Relaxed structures: HfSSe

In HfSSe, every Hf atom was replaced by Ti, Zr, Sn or Pt. Each began in the structure of HfSSe, and the atoms and the lattice relaxed within its symmetry.

TiSSe (P3m1), held on the lattice of HfSSe, relaxed in PBE+D3(BJ) (VASP):
{"group": "P3m1", "cell": {"a": 3.655, "c": 5.926}, "sites": [["S", "1a", 0, 0, 0.7723], ["Se", "1c", "2/3", "1/3", 0.2451], ["Ti", "1b", "1/3", "2/3", 0.9826]]}
